Relaxed structures: InGaAl2O6

One point defect at a time was put into InGaAl2O6: Al vacancy (site 2 of 2); Al-on-Ga antisite; Al interstitial. The perfect cell has 40 atoms. Its lattice was held, and the atoms relaxed.

A neutral Al vacancy (site 2 of 2) in InGaAl2O6 (R3), 40-atom cell, spin-polarized, relaxed in PBEsol (VASP):
{"group": "R3", "cell": {"a": 10.016, "c": 13.562}, "sites": [["Al", "3a", 0, 0, 0.847], ["Al", "9b", 0.0024, 0.5023, 0.8464], ["Al", "9b", 0.1667, 0.8333, 0.4851], ["Ga", "3a", 0, 0, 0.3447], ["Ga", "9b", 0.0031, 0.5026, 0.3598], ["In", "3a", 0, 0, 0.6332], ["In", "9b", 0.0014, 0.499, 0.6309], ["O", "9b", 0.0009, 0.6585, 0.7585], ["O", "9b", 0.011, 0.8125, 0.5791], ["O", "9b", 0.0111, 0.3096, 0.5785], ["O", "9b", 0.0172, 0.2052, 0.087], ["O", "9b", 0.0278, 0.8603, 0.2553], ["O", "9b", 0.1558, 0.0033, 0.7564], ["O", "9b", 0.1689, 0.4931, 0.0898], ["O", "9b", 0.1773, 0.1437, 0.9142]]}

A neutral Al-on-Ga antisite in InGaAl2O6 (R3), 40-atom cell, relaxed in PBEsol (VASP):
{"group": "R3", "cell": {"a": 10.016, "c": 13.562}, "sites": [["Al", "3a", 0, 0, 0.1522], ["Al", "3a", 0, 0, 0.356], ["Al", "3a", 0, 0, 0.8468], ["Al", "9b", 0.0001, 0.5003, 0.847], ["Al", "9b", 0.002, 0.5008, 0.1512], ["Ga", "9b", 0, 0.5002, 0.3598], ["In", "3a", 0, 0, 0.6334], ["In", "9b", 0.1668, 0.3341, 0.9677], ["O", "9b", 0.0107, 0.8115, 0.5799], ["O", "9b", 0.0108, 0.312, 0.5785], ["O", "9b", 0.0109, 0.6775, 0.0904], ["O", "9b", 0.0114, 0.1769, 0.0902], ["O", "9b", 0.0227, 0.8683, 0.2489], ["O", "9b", 0.1577, 0.0021, 0.7558], ["O", "9b", 0.1714, 0.4948, 0.0885], ["O", "9b", 0.1776, 0.146, 0.9127]]}

A neutral Al interstitial in InGaAl2O6 (R3), 40-atom cell, relaxed in PBEsol (VASP):
{"group": "R3", "cell": {"a": 10.016, "c": 13.562}, "sites": [["Al", "3a", 0, 0, 0.178], ["Al", "3a", 0, 0, 0.8185], ["Al", "3a", 0, 0, 0.9963], ["Al", "9b", 0.1687, 0.8305, 0.1826], ["Al", "9b", 0.1699, 0.8278, 0.4875], ["Ga", "3a", 0, 0, 0.4296], ["Ga", "9b", 0.0082, 0.5055, 0.3615], ["In", "3a", 0, 0, 0.6136], ["In", "9b", 0.1728, 0.8182, 0.9641], ["O", "9b", 0.0139, 0.3648, 0.2453], ["O", "9b", 0.014, 0.678, 0.0907], ["O", "9b", 0.018, 0.7907, 0.5846], ["O", "9b", 0.043, 0.876, 0.2473], ["O", "9b", 0.1456, 0.4676, 0.0894], ["O", "9b", 0.152, 0.1398, 0.9085], ["O", "9b", 0.1525, 0.0016, 0.0795], ["O", "9b", 0.1606, 0.0101, 0.748]]}
